Relaxed structures: Si2CGe

Films of Si2CGe with (11-20) faces were cut to different thicknesses. Each has the bulk's composition, and bare surfaces. Indices refer to the conventional cell of the ordered crystal (P3m1). The in-plane lattice was held at the bulk's, and all atoms relaxed.

The (11-20) surface of Si2CGe (P3m1), 5.2 Å film, relaxed in PBEsol:
24
Lattice="11.7672 0 0 0 5.9578 0 0 0 16.4393" pbc="T T F"
Ge 4.9 1.353 5.899
Ge 8.22 4.651 5.908
Si 9.308 0.695 6.662
C 11.093 0.857 6.786
Si 0.047 5.163 6.943
Si 6.097 5.381 6.853
Si 2.804 0.802 7.035
C 1.862 5.157 7.342
Si 5.893 1.552 8.22
C 1.855 2.017 8.22
Si 11.701 1.968 8.22
Ge 8.186 2.138 8.22
Si 2.625 3.704 8.22
Ge 4.965 3.765 8.22
C 11.066 3.915 8.22
Si 9.193 4.317 8.22
C 1.862 5.157 9.098
Si 2.804 0.802 9.404
Si 0.047 5.163 9.496
Si 6.097 5.381 9.587
C 11.093 0.857 9.653
Si 9.308 0.695 9.778
Ge 4.9 1.353 10.54
Ge 8.22 4.651 10.531
